Relaxed structures: BaAs2F8

In BaAs2F8, a fraction x of the Ba atoms was replaced by Sr. Every composition used one cell of 22 atoms with 2 of these sites, and the atoms and the lattice relaxed.

BaAs2F8 (C2/m), relaxed in rev-vdW-DF2 (VASP):
{"group": "C2/m", "cell": {"a": 9.477, "b": 5.079, "c": 6.869, "beta": 96.98}, "sites": [["As", "4i", 0.1644, 0.5, 0.6383], ["Ba", "2a", 0, 0, 0], ["F", "4i", 0.0022, 0.5, 0.7928], ["F", "4i", 0.1372, 0, 0.4175], ["F", "8j", 0.2281, 0.2466, 0.8113]]}

BaSrAs4F16 (C2/m), unstable to distortion according to a learned potential, relaxed in rev-vdW-DF2 (VASP):
{"group": "C2/m", "cell": {"a": 15.846, "b": 5.399, "c": 10.648, "beta": 131.67}, "sites": [["As", "4i", 0.1889, 0.5, 0.0308], ["As", "4i", 0.189, 0, 0.5124], ["Ba", "2d", 0, 0.5, 0.5], ["F", "4i", 0.1263, 0, 0.6184], ["F", "4i", 0.1275, 0.5, 0.1371], ["F", "4i", 0.1826, 0.5, 0.8341], ["F", "4i", 0.1827, 0, 0.3148], ["F", "8j", 0.0907, 0.2448, 0.9141], ["F", "8j", 0.0916, 0.2542, 0.3953], ["Sr", "2a", 0, 0, 0]]}

SrAs2F8 (C2/m), relaxed in r2SCAN+D3(BJ) (VASP):
{"group": "C2/m", "cell": {"a": 10.545, "b": 5.335, "c": 5.786, "beta": 91.77}, "sites": [["As", "4i", 0.1686, 0.5, 0.3715], ["F", "4i", 0, 0.5, 0.2541], ["F", "4i", 0.1416, 0, 0.6554], ["F", "8j", 0.1817, 0.2448, 0.1761], ["Sr", "2a", 0, 0, 0]]}

SrAs2F8 (C2/m), relaxed in rev-vdW-DF2 (VASP):
{"group": "C2/m", "cell": {"a": 10.505, "b": 5.449, "c": 5.812, "beta": 91.59}, "sites": [["As", "4i", 0.1667, 0.5, 0.3749], ["F", "4i", 0.0048, 0.5, 0.7446], ["F", "4i", 0.1396, 0, 0.6505], ["F", "8j", 0.1807, 0.2434, 0.1782], ["Sr", "2a", 0, 0, 0]]}
